Relaxed structures: Rb2Mo3As3

In Rb2Mo3As3, one Rb atom in 8 (site 1 of 2) was replaced by K or Cs. All runs used one cell of 32 atoms, in which the atoms and the lattice relaxed.

Rb2Mo3As3 (P-6m2), relaxed in BEEF-vdW (VASP):
{"group": "P-6m2", "cell": {"a": 10.634, "c": 4.483}, "sites": [["As", "3j", 0.0014, 0.5007, 0], ["As", "3k", 0.1659, 0.3319, 0.5], ["Mo", "3j", 0.2439, 0.4878, 0], ["Mo", "3k", 0.1624, 0.5812, 0.5], ["Rb", "1a", 0, 0, 0], ["Rb", "3k", 0.409, 0.2045, 0.5]]}

Rb2Mo3As3 (P-6m2), relaxed in r2SCAN+D3(BJ)-ATM (our DFT code):
{"group": "P-6m2", "cell": {"a": 10.402, "c": 4.435}, "sites": [["As", "3j", 0.0021, 0.5011, 0], ["As", "3k", 0.3277, 0.1638, 0.5], ["Mo", "3j", 0.4844, 0.2422, 0], ["Mo", "3k", 0.5805, 0.161, 0.5], ["Rb", "1a", 0, 0, 0], ["Rb", "3k", 0.2054, 0.4109, 0.5]]}

Rb2Mo3As3 (P-6m2), relaxed in HSE06 (our DFT code):
{"group": "P-6m2", "cell": {"a": 10.508, "c": 4.422}, "sites": [["As", "3j", 0.0029, 0.5014, 0], ["As", "3k", 0.1663, 0.3327, 0.5], ["Mo", "3j", 0.2434, 0.4868, 0], ["Mo", "3k", 0.1635, 0.5817, 0.5], ["Rb", "1a", 0, 0, 0], ["Rb", "3k", 0.4091, 0.2046, 0.5]]}

K substituting for Rb (site 1 of 2) in Rb2Mo3As3 (P-6m2), 1 in 8, relaxed in r2SCAN (our DFT code):
{"group": "P-6m2", "cell": {"a": 10.474, "c": 8.889}, "sites": [["As", "3j", 0.5001, 0.0003, 0], ["As", "3k", 0.5002, 0.0004, 0.5], ["As", "6n", 0.1646, 0.3292, 0.2497], ["K", "1a", 0, 0, 0], ["Mo", "3j", 0.2427, 0.4854, 0], ["Mo", "3k", 0.2428, 0.4855, 0.5], ["Mo", "6n", 0.1617, 0.5809, 0.25], ["Rb", "1b", 0, 0, 0.5], ["Rb", "6n", 0.4095, 0.2048, 0.2498]]}

K substituting for Rb (site 1 of 2) in Rb2Mo3As3 (P-6m2), 1 in 8, relaxed in PBEsol (our DFT code):
{"group": "P-6m2", "cell": {"a": 10.345, "c": 8.848}, "sites": [["As", "3j", 0.0023, 0.5011, 0], ["As", "3k", 0.0023, 0.5012, 0.5], ["As", "6n", 0.3281, 0.164, 0.2498], ["K", "1a", 0, 0, 0], ["Mo", "3j", 0.4845, 0.2423, 0], ["Mo", "3k", 0.4846, 0.2423, 0.5], ["Mo", "6n", 0.5797, 0.1594, 0.25], ["Rb", "1b", 0, 0, 0.5], ["Rb", "6n", 0.2045, 0.409, 0.2497]]}

K substituting for Rb (site 1 of 2) in Rb2Mo3As3 (P-6m2), 1 in 8, relaxed in BEEF-vdW (VASP):
{"group": "P-6m2", "cell": {"a": 10.604, "c": 8.966}, "sites": [["As", "3j", 0.0007, 0.5003, 0], ["As", "3k", 0.0006, 0.5003, 0.5], ["As", "6n", 0.1653, 0.3307, 0.2496], ["K", "1a", 0, 0, 0], ["Mo", "3j", 0.2437, 0.4875, 0], ["Mo", "3k", 0.2437, 0.4875, 0.5], ["Mo", "6n", 0.162, 0.581, 0.25], ["Rb", "1b", 0, 0, 0.5], ["Rb", "6n", 0.4089, 0.2045, 0.2496]]}

K substituting for Rb (site 1 of 2) in Rb2Mo3As3 (P-6m2), 1 in 8, relaxed in r2SCAN+D3(BJ)-ATM (our DFT code):
{"group": "P-6m2", "cell": {"a": 10.378, "c": 8.864}, "sites": [["As", "3j", 0.0028, 0.5014, 0], ["As", "3k", 0.0028, 0.5014, 0.5], ["As", "6n", 0.3265, 0.1632, 0.2496], ["K", "1a", 0, 0, 0], ["Mo", "3j", 0.4835, 0.2418, 0], ["Mo", "3k", 0.4837, 0.2419, 0.5], ["Mo", "6n", 0.5803, 0.1606, 0.25], ["Rb", "1b", 0, 0, 0.5], ["Rb", "6n", 0.2055, 0.411, 0.2498]]}

K substituting for Rb (site 1 of 2) in Rb2Mo3As3 (P-6m2), 1 in 8, relaxed in HSE06 (our DFT code):
{"group": "P-6m2", "cell": {"a": 10.484, "c": 8.838}, "sites": [["As", "3j", 0.0022, 0.5011, 0], ["As", "3k", 0.0021, 0.5011, 0.5], ["As", "6n", 0.1658, 0.3317, 0.2498], ["K", "1a", 0, 0, 0], ["Mo", "3j", 0.243, 0.4861, 0], ["Mo", "3k", 0.2432, 0.4864, 0.5], ["Mo", "6n", 0.163, 0.5815, 0.2499], ["Rb", "1b", 0, 0, 0.5], ["Rb", "6n", 0.409, 0.2045, 0.2497]]}

Cs substituting for Rb (site 1 of 2) in Rb2Mo3As3 (P-6m2), 1 in 8, relaxed in r2SCAN (our DFT code):
{"group": "P-6m2", "cell": {"a": 10.542, "c": 8.896}, "sites": [["As", "3j", 0.5007, 0.0014, 0], ["As", "3k", 0.5007, 0.0014, 0.5], ["As", "6n", 0.3321, 0.1661, 0.2504], ["Cs", "1a", 0, 0, 0], ["Mo", "3j", 0.4872, 0.2436, 0], ["Mo", "3k", 0.4869, 0.2435, 0.5], ["Mo", "6n", 0.5813, 0.1626, 0.2501], ["Rb", "1b", 0, 0, 0.5], ["Rb", "6n", 0.2045, 0.409, 0.25]]}

Cs substituting for Rb (site 1 of 2) in Rb2Mo3As3 (P-6m2), 1 in 8, relaxed in PBEsol (our DFT code):
{"group": "P-6m2", "cell": {"a": 10.406, "c": 8.854}, "sites": [["As", "3j", 0.5004, 0.0008, 0], ["As", "3k", 0.5004, 0.0008, 0.5], ["As", "6n", 0.1653, 0.3306, 0.2502], ["Cs", "1a", 0, 0, 0], ["Mo", "3j", 0.2431, 0.4862, 0], ["Mo", "3k", 0.2431, 0.4861, 0.5], ["Mo", "6n", 0.1602, 0.5801, 0.2501], ["Rb", "1b", 0, 0, 0.5], ["Rb", "6n", 0.4087, 0.2044, 0.2501]]}

Cs substituting for Rb (site 1 of 2) in Rb2Mo3As3 (P-6m2), 1 in 8, relaxed in BEEF-vdW (VASP):
{"group": "P-6m2", "cell": {"a": 10.674, "c": 8.974}, "sites": [["As", "3j", 0.0023, 0.5012, 0], ["As", "3k", 0.0024, 0.5012, 0.5], ["As", "6n", 0.1668, 0.3336, 0.2504], ["Cs", "1a", 0, 0, 0], ["Mo", "3j", 0.2446, 0.4891, 0], ["Mo", "3k", 0.2445, 0.489, 0.5], ["Mo", "6n", 0.1629, 0.5815, 0.25], ["Rb", "1b", 0, 0, 0.5], ["Rb", "6n", 0.4089, 0.2045, 0.2503]]}

Cs substituting for Rb (site 1 of 2) in Rb2Mo3As3 (P-6m2), 1 in 8, relaxed in r2SCAN+D3(BJ)-ATM (our DFT code):
{"group": "P-6m2", "cell": {"a": 10.45, "c": 8.872}, "sites": [["As", "3j", 0.5005, 0.001, 0], ["As", "3k", 0.5005, 0.001, 0.5], ["As", "6n", 0.1648, 0.3296, 0.2505], ["Cs", "1a", 0, 0, 0], ["Mo", "3j", 0.2427, 0.4854, 0], ["Mo", "3k", 0.2426, 0.4851, 0.5], ["Mo", "6n", 0.1616, 0.5808, 0.2501], ["Rb", "1b", 0, 0, 0.5], ["Rb", "6n", 0.4103, 0.2051, 0.25]]}

Cs substituting for Rb (site 1 of 2) in Rb2Mo3As3 (P-6m2), 1 in 8, relaxed in HSE06 (our DFT code):
{"group": "P-6m2", "cell": {"a": 10.551, "c": 8.844}, "sites": [["As", "3j", 0.0039, 0.502, 0], ["As", "3k", 0.0039, 0.502, 0.5], ["As", "6n", 0.1672, 0.3344, 0.2502], ["Cs", "1a", 0, 0, 0], ["Mo", "3j", 0.244, 0.4879, 0], ["Mo", "3k", 0.2437, 0.4873, 0.5], ["Mo", "6n", 0.1639, 0.5819, 0.2501], ["Rb", "1b", 0, 0, 0.5], ["Rb", "6n", 0.4088, 0.2044, 0.2501]]}
